Cubic RbMnCl3 from first principles

The starting structure is a calculated one from the Materials Cloud three-dimensional crystals database, as copied in the data set Massive Atomic Diversity.

We optimised the atoms and lattice with plane-wave r2SCAN in VASP, keeping the symmetry. We then ran the hybrid HSE06 (VASP) on the result. For comparison we relaxed it with PBEsol (VASP).

Computing times, on virtual CPUs of a shared Intel Xeon server
Method | k-points | One run
r2SCAN (VASP) | 7×7×7 | not given
r2SCAN (GPAW) | 7×7×7 | 12 min on 8 CPUs
PBEsol (VASP) | 7×7×7 | not given
revTPSS (VASP) | 7×7×7 | not given
MS1 (VASP) | 7×7×7 | not given
DSH (VASP) | 4×4×4 | not given
HSE06 (VASP) | 6×6×6 | not given
HSE06+BSE (VASP) | 5×5×5 | not given
PBEsol+DMFT (w2dynamics) | 12×12×12 | not given
One run is the wall time to compute the 10-atom cell from scratch, at fixed geometry with those k-points, plus any analysis of its bands, orbitals and charges, which differs between methods. HSE06 (VASP) takes its exact exchange from every second k-point along each axis. One run of DSH (VASP) leaves out the run for its permittivity. The time of a method with +BSE in its name includes its semilocal bands and screening, but not the run whose gap it borrows. DMFT's k-points and times are for primitive cells, which can have fewer atoms, and one run covers its bands and all the iterations of its loop.

The formation energy's elemental references include antiferromagnetic fcc Mn. Bulk RbMnCl3 was computed with one antiparallel order, which can lower its symmetry. At its relaxed geometry under PBEsol, the parallel order ends about 145 meV per magnetic atom higher, and no other order was tried.

data_RbMnCl3
_symmetry_space_group_name_H-M 'Pm-3m'
_symmetry_Int_Tables_number 221
_cell_length_a 5.029
_cell_length_b 5.029
_cell_length_c 5.029
_cell_angle_alpha 90
_cell_angle_beta 90
_cell_angle_gamma 90
loop_
_atom_site_label
_atom_site_fract_x
_atom_site_fract_y
_atom_site_fract_z
Cl1 0 0.5 0.5
Mn1 0.5 0.5 0.5
Rb1 0 0 0

Mn has 6 Cl at 2.51 Å.

At 0 K, the machine-learned potential MACE-MPA-0 finds no imaginary vibration in a supercell of 80 atoms.

Property | Method and value
Band gap (eV) | r2SCAN gives 3.83, HSE06 gives 5.47, PBEsol gives 2.37
Formation energy (eV/atom) | r2SCAN gives −1.916, PBEsol gives −1.488
Volume per atom (Å³) | r2SCAN gives 25.43, PBEsol gives 24.29
Bulk modulus (GPa) | r2SCAN gives 36, PBEsol gives 38
Shear modulus (GPa) | r2SCAN gives 20, PBEsol gives 19
Debye temperature from elasticity (K) | r2SCAN gives 278, PBEsol gives 275

In r2SCAN the valence edge is mainly Mn d and Cl p; the conduction edge is mainly Mn d. The hybrid DSH in the program VASP disagrees on the band gap, giving 7.06 eV. Dynamical mean-field theory (PBEsol+DMFT in w2dynamics; U = 6.8 eV and J = 0.76 eV on Mn d; a static U of 4 eV on Cl p) describes the paramagnet at 600 K. Such results depend on U and J, and a gap is typically 0.6 eV off. The paramagnet is an insulator, whose gap is set by a wide band with few states. It has a gap of about 4.4 eV and unscreened d moments of up to 4.9 μB. Excitons were added by the Bethe-Salpeter equation (HSE06+BSE, in VASP), on r2SCAN bands moved rigidly to the gap of HSE06. In tests, such excitons' binding energies lay 10 to 90% above those of published calculations. The ions are held still. In a polar crystal their screening weakens the real binding, at times severalfold if it is well under 1 eV. In a magnet the binding energy is rough, and excitons that flip a spin are left out. The equation's k-mesh and limited bands can put its refractive index 5% off, or 10% near the absorption edge. HSE06's gap is often 1 to 3 eV too narrow in a wide-gap crystal, and about 1 eV in a thin film, which puts the excitons too low by as much, and an index up to 15% too high. In HSE06+BSE, the lowest direct exciton's binding energy is 1.08 eV, the lowest bright exciton's energy is 4.50 eV and the mean refractive index at 589 nm is 1.80. The binding energy counts from the smallest direct gap, and that exciton is dark or weak.